SrEuSi3Ge (Imm2)

This crystal was modelled from SrEuGe4 (I-4m2; itself made from SrEuSi4 by substitution) by replacing 75% of the Ge by Si in an ordered pattern.

VASP relaxed the cell in PBEsol, with PBE PAW potentials (Si, Ge_d, Sr_sv, Eu), a 500 eV cutoff, Gaussian smearing of 0.1 eV. That geometry also served for r2SCAN (VASP). A copy was also relaxed with the machine-learned potential PET-OMat-S.

Computing times, on virtual CPUs of a shared Intel Xeon server
Method | k-points | One run
PBEsol (VASP) | 8×8×8 | 3.1 min on 8 CPUs
r2SCAN (VASP) | 8×8×8 | 19 min on 4 CPUs
PET-OMat-S | n/a | under 1 s on 1 CPU
One run is the wall time to compute the 6-atom cell from scratch, at fixed geometry with those k-points, plus any analysis of its bands, orbitals and charges, which differs between methods.

PBEsol: Without U the 4f levels lie too near the Fermi level. r2SCAN: Without U the 4f levels lie too near the Fermi level. The density of states is a broadened average over interpolated bands, and can be 20% or more from the value at the Fermi level itself. The spins were started parallel, and another order may lie lower.

Formation energy (eV/atom): PBEsol gives −0.525, PET-OMat-S gives −0.439
Spin moment per atom (μB): PBEsol gives 1.13, r2SCAN gives 1.14
Volume per atom (Å³): PBEsol gives 21.52, PET-OMat-S gives 22.68
Bulk modulus (GPa): PET-OMat-S gives 53
Density of states within 0.4 eV of E_F (states/eV per atom): PBEsol gives 1.08, r2SCAN gives 0.92

It has no band gap in PBEsol, and the states at the Fermi level are mainly Eu f.

At 0 K, PET-OMat-S finds no imaginary vibration in a supercell of 24 atoms. Its PBEsol energy of mixing from SrEuGe4 and SrEuSi4 in the I-4m2 structure is +12 meV/atom.

{"space_group": "Imm2 (No. 44)", "abc_angstrom": [4.286, 4.382, 13.753], "angles": [90, 90, 90], "sites": [["Si", "2b", 0, 0.5, 0.1648], ["Si", "2a", 0, 0, 0.5857], ["Ge", "2b", 0, 0.5, 0.334], ["Si", "2a", 0, 0, 0.4156], ["Sr", "2a", 0, 0, 0.0012], ["Eu", "2b", 0.5, 0, 0.2487]]}